Relaxed structures: P2O5

One point defect at a time was put into P2O5: O vacancy (site 2 of 3); O vacancy (site 3 of 3). The perfect cell has 42 atoms. Its lattice was held, and the atoms relaxed.

P2O5 (Fdd2), relaxed in PBE (SIESTA):
{"group": "Fdd2", "cell": {"a": 8.193, "b": 16.517, "c": 5.378}, "sites": [["O", "8a", 0, 0, 0.749], ["O", "16b", 0.0696, 0.3609, 0.0867], ["O", "16b", 0.0827, 0.3071, 0.6162], ["P", "16b", 0.082, 0.0755, 0.6006]]}

A neutral O vacancy (site 2 of 3) in P2O5 (Fdd2), 42-atom cell, relaxed in PBEsol (VASP):
41
Lattice="-8.1338 0 0 -4.0669 0 8.0942 4.0669 8.2149 0" pbc="T T T"
O -6.1 4.107 0.006
O -4.748 2.17 0.434
O 0.681 6.045 0.434
P -3.458 1.256 0.627
P -0.609 6.959 0.627
O -0.699 3.324 0.722
O -3.368 4.891 0.722
O -4.067 0 1.432
O -2.706 2.016 1.8
O -1.361 6.199 1.8
O -6.939 1.135 1.896
P -1.492 3.077 1.931
P -2.575 5.138 1.931
O -5.261 7.08 1.896
P -7.605 1.342 3.174
O -0.721 2.372 3.165
O -3.346 5.843 3.165
P -4.596 6.873 3.174
O -4.731 3.164 3.36
O 0.665 5.051 3.36
O -8.134 0 3.882
O -6.757 1.901 4.396
O -5.444 6.314 4.396
P -5.488 2.855 4.568
P -6.713 5.36 4.568
O -2.724 0.944 4.716
O -1.343 7.271 4.716
O -6.1 4.107 5.344
O -4.738 2.185 5.787
O -7.462 6.029 5.787
P -3.453 1.245 5.94
P -0.613 6.97 5.94
O -8.808 3.166 6.103
O -3.393 5.049 6.103
O -4.067 0 6.726
O -2.7 1.926 7.146
O -1.367 6.289 7.146
P -9.552 2.861 7.318
P -2.649 5.354 7.318
O -6.776 0.921 7.517
O -5.424 7.294 7.517

A neutral O vacancy (site 2 of 3) in P2O5 (Fdd2), 42-atom cell, relaxed in PBE (SIESTA):
41
Lattice="-8.1929 0 0 -4.0964 0 8.0668 4.0964 8.2586 0" pbc="T T T"
O -6.145 4.129 0.019
O -4.762 2.232 0.483
O 0.665 6.027 0.483
P -3.467 1.265 0.608
P -0.63 6.994 0.608
O -0.697 3.335 0.667
O -3.4 4.923 0.667
O -4.096 0 1.442
O -2.696 1.98 1.839
O -1.401 6.279 1.839
O -6.985 1.147 1.86
P -1.483 3.099 1.904
P -2.613 5.159 1.904
O -5.304 7.112 1.86
P -7.644 1.353 3.161
O -0.697 2.442 3.199
O -3.399 5.816 3.199
P -4.645 6.905 3.161
O -4.772 3.166 3.306
O 0.676 5.092 3.306
O -8.193 0 3.901
O -6.786 1.861 4.439
O -5.503 6.397 4.439
P -5.513 2.868 4.545
P -6.776 5.39 4.545
O -2.743 0.96 4.652
O -1.353 7.298 4.652
O -6.145 4.129 5.348
O -4.746 2.249 5.819
O -7.543 6.01 5.819
P -3.46 1.254 5.905
P -0.636 7.005 5.905
O -8.865 3.175 6.04
O -3.425 5.083 6.04
O -4.096 0 6.715
O -10.884 1.883 7.167
O -1.406 6.376 7.167
P -9.602 2.875 7.279
P -2.687 5.383 7.279
O -6.828 0.938 7.441
O -5.462 7.321 7.441

A neutral O vacancy (site 3 of 3) in P2O5 (Fdd2), 42-atom cell, relaxed in PBEsol (VASP):
41
Lattice="-8.1338 0 0 -4.0669 0 8.0942 4.0669 8.2149 0" pbc="T T T"
O 1.949 4.093 0.011
O -4.716 2.237 0.441
O 0.625 6.067 0.432
P -3.444 1.29 0.629
P -0.661 7.012 0.621
O -0.764 3.352 0.836
O -3.438 5.008 0.801
O -4.075 0.037 1.403
O -1.47 6.375 1.836
O -5.256 7.116 1.849
O -6.849 1.104 1.889
O -2.708 1.97 1.854
P -1.479 2.979 2.05
P -2.785 5.444 2.04
O -2.133 4.204 2.881
P -4.481 6.796 3.05
P -7.517 1.253 3.174
O -0.669 2.217 3.198
O -4.768 3.169 3.335
O 0.71 5.074 3.303
O -3.938 8.094 3.845
O -5.267 6.139 4.286
O -6.694 1.807 4.416
P -6.649 5.338 4.507
P -5.473 2.829 4.564
O -2.696 0.89 4.722
O -1.363 7.147 4.687
O -6.137 4.063 5.326
O -7.367 6.08 5.717
O -4.673 2.208 5.774
P -3.431 1.211 5.939
P -0.598 6.91 5.905
O -8.858 3.208 6.103
O -3.433 5.088 6.098
O -0.047 8.192 6.685
O -1.341 6.221 7.125
O -10.808 1.863 7.163
P -9.574 2.872 7.327
P -2.688 5.363 7.32
O -6.754 0.983 7.517
O -5.451 7.332 7.492

A neutral O vacancy (site 3 of 3) in P2O5 (Fdd2), 42-atom cell, relaxed in PBE (SIESTA):
41
Lattice="-8.1929 0 0 -4.0964 0 8.0668 4.0964 8.2586 0" pbc="T T T"
O 1.942 4.101 0.031
O -4.724 2.305 0.497
O 0.619 6.065 0.466
P -3.448 1.304 0.621
P -0.678 7.053 0.592
O -3.462 5.022 0.741
O -0.77 3.366 0.809
O -4.107 0.038 1.411
O -5.313 7.175 1.794
O -6.899 1.138 1.858
O -2.698 1.924 1.91
O -1.5 6.452 1.857
P -2.828 5.476 2.005
P -1.475 2.998 2.05
O -2.166 4.235 2.901
P -4.525 6.834 3.003
P -7.555 1.267 3.169
O 0.697 5.107 3.249
O -0.646 2.285 3.262
O -4.814 3.182 3.294
O -3.972 8.134 3.853
O -5.288 6.159 4.284
O -6.709 1.753 4.467
P -6.712 5.363 4.469
P -5.501 2.843 4.553
O -1.389 7.156 4.627
O -2.729 0.889 4.669
O -6.209 4.077 5.332
O -7.408 6.113 5.727
O -4.672 2.29 5.818
P -3.446 1.216 5.914
P -0.619 6.942 5.865
O -8.926 3.217 6.048
O -3.461 5.116 6.029
O -0.078 8.243 6.681
O -1.349 6.262 7.136
O -10.855 1.806 7.192
P -9.63 2.88 7.298
P -2.723 5.383 7.275
O -5.487 7.368 7.408
O -6.798 1.01 7.452
